Relaxed structures: AgTaCl6

Biaxial strain was applied to AgTaCl6 in the (0001) plane. Positive strain is tensile. The atoms and the rest of the lattice relaxed, so that the only stress is the imposed one.

AgTaCl6 (R-3), relaxed in PBEsol (our DFT code):
{"group": "R-3", "cell": {"a": 6.252, "c": 17.118}, "sites": [["Ag", "3a", 0, 0, 0], ["Cl", "18f", 0.0103, 0.697, 0.4211], ["Ta", "3b", 0, 0, 0.5]]}

AgTaCl6 (R-3), relaxed in r2SCAN (our DFT code):
{"group": "R-3", "cell": {"a": 6.325, "c": 17.41}, "sites": [["Ag", "3a", 0, 0, 0], ["Cl", "18f", 0.0115, 0.7003, 0.4221], ["Ta", "3b", 0, 0, 0.5]]}

AgTaCl6 (R-3), relaxed in BEEF-vdW (VASP):
{"group": "R-3", "cell": {"a": 6.503, "c": 17.841}, "sites": [["Ag", "3a", 0, 0, 0], ["Cl", "18f", 0.0134, 0.3059, 0.4235], ["Ta", "3b", 0, 0, 0.5]]}

AgTaCl6 (R-3), -0.75% biaxial strain in the (0001) plane, relaxed in HSE06 (our DFT code):
{"group": "R-3", "cell": {"a": 6.454, "c": 17.67}, "sites": [["Ag", "3a", 0, 0, 0], ["Cl", "18f", 0.0049, 0.3008, 0.4234], ["Ta", "3b", 0, 0, 0.5]]}

AgTaCl6 (R-3), -0.75% biaxial strain in the (0001) plane, relaxed in PBEsol (our DFT code):
{"group": "R-3", "cell": {"a": 6.205, "c": 17.198}, "sites": [["Ag", "3a", 0, 0, 0], ["Cl", "18f", 0.0126, 0.3163, 0.4213], ["Ta", "3b", 0, 0, 0.5]]}

AgTaCl6 (R-3), -0.75% biaxial strain in the (0001) plane, relaxed in r2SCAN (our DFT code):
{"group": "R-3", "cell": {"a": 6.278, "c": 17.498}, "sites": [["Ag", "3a", 0, 0, 0], ["Cl", "18f", 0.0134, 0.6995, 0.4223], ["Ta", "3b", 0, 0, 0.5]]}

AgTaCl6 (R-3), -0.75% biaxial strain in the (0001) plane, relaxed in BEEF-vdW (VASP):
{"group": "R-3", "cell": {"a": 6.454, "c": 17.936}, "sites": [["Ag", "3a", 0, 0, 0], ["Cl", "18f", 0.0151, 0.3085, 0.4238], ["Ta", "3b", 0, 0, 0.5]]}

AgTaCl6 (R-3), +0.75% biaxial strain in the (0001) plane, relaxed in HSE06 (our DFT code):
{"group": "R-3", "cell": {"a": 6.552, "c": 17.521}, "sites": [["Ag", "3a", 0, 0, 0], ["Cl", "18f", 0.0006, 0.706, 0.5772], ["Ta", "3b", 0, 0, 0.5]]}

AgTaCl6 (R-3), +0.75% biaxial strain in the (0001) plane, relaxed in PBEsol (our DFT code):
{"group": "R-3", "cell": {"a": 6.299, "c": 17.041}, "sites": [["Ag", "3a", 0, 0, 0], ["Cl", "18f", 0.0078, 0.3101, 0.4208], ["Ta", "3b", 0, 0, 0.5]]}

AgTaCl6 (R-3), +0.75% biaxial strain in the (0001) plane, relaxed in r2SCAN (our DFT code):
{"group": "R-3", "cell": {"a": 6.373, "c": 17.327}, "sites": [["Ag", "3a", 0, 0, 0], ["Cl", "18f", 0.0093, 0.3081, 0.4218], ["Ta", "3b", 0, 0, 0.5]]}

AgTaCl6 (R-3), +0.75% biaxial strain in the (0001) plane, relaxed in BEEF-vdW (VASP):
{"group": "R-3", "cell": {"a": 6.552, "c": 17.767}, "sites": [["Ag", "3a", 0, 0, 0], ["Cl", "18f", 0.0121, 0.3034, 0.4233], ["Ta", "3b", 0, 0, 0.5]]}

AgTaCl6 (R-3), +1.5% biaxial strain in the (0001) plane, relaxed in HSE06 (our DFT code):
{"group": "R-3", "cell": {"a": 6.6, "c": 17.443}, "sites": [["Ag", "3a", 0, 0, 0], ["Cl", "18f", 0.0035, 0.294, 0.5775], ["Ta", "3b", 0, 0, 0.5]]}

AgTaCl6 (R-3), +1.5% biaxial strain in the (0001) plane, relaxed in PBEsol (our DFT code):
{"group": "R-3", "cell": {"a": 6.346, "c": 16.967}, "sites": [["Ag", "3a", 0, 0, 0], ["Cl", "18f", 0.0051, 0.3068, 0.4206], ["Ta", "3b", 0, 0, 0.5]]}

AgTaCl6 (R-3), +1.5% biaxial strain in the (0001) plane, relaxed in r2SCAN (our DFT code):
{"group": "R-3", "cell": {"a": 6.421, "c": 17.25}, "sites": [["Ag", "3a", 0, 0, 0], ["Cl", "18f", 0.0069, 0.7018, 0.4215], ["Ta", "3b", 0, 0, 0.5]]}

AgTaCl6 (R-3), +1.5% biaxial strain in the (0001) plane, relaxed in BEEF-vdW (VASP):
{"group": "R-3", "cell": {"a": 6.6, "c": 17.685}, "sites": [["Ag", "3a", 0, 0, 0], ["Cl", "18f", 0.0104, 0.3008, 0.423], ["Ta", "3b", 0, 0, 0.5]]}

AgTaCl6 (R-3), +1.5% biaxial strain in the (0001) plane, other dimensions held, relaxed in HSE06 (our DFT code):
{"group": "R-3", "cell": {"a": 6.6, "c": 17.602}, "sites": [["Ag", "3a", 0, 0, 0], ["Cl", "18f", 0.0053, 0.2948, 0.5769], ["Ta", "3b", 0, 0, 0.5]]}

AgTaCl6 (R-3), +1.5% biaxial strain in the (0001) plane, other dimensions held, relaxed in PBEsol (our DFT code):
{"group": "R-3", "cell": {"a": 6.346, "c": 17.117}, "sites": [["Ag", "3a", 0, 0, 0], ["Cl", "18f", 0.0033, 0.3057, 0.4211], ["Ta", "3b", 0, 0, 0.5]]}

AgTaCl6 (R-3), +1.5% biaxial strain in the (0001) plane, other dimensions held, relaxed in r2SCAN (our DFT code):
{"group": "R-3", "cell": {"a": 6.421, "c": 17.413}, "sites": [["Ag", "3a", 0, 0, 0], ["Cl", "18f", 0.0051, 0.7011, 0.4221], ["Ta", "3b", 0, 0, 0.5]]}

AgTaCl6 (R-3), +1.5% biaxial strain in the (0001) plane, other dimensions held, relaxed in BEEF-vdW (VASP):
{"group": "R-3", "cell": {"a": 6.6, "c": 17.851}, "sites": [["Ag", "3a", 0, 0, 0], ["Cl", "18f", 0.0094, 0.3001, 0.4235], ["Ta", "3b", 0, 0, 0.5]]}
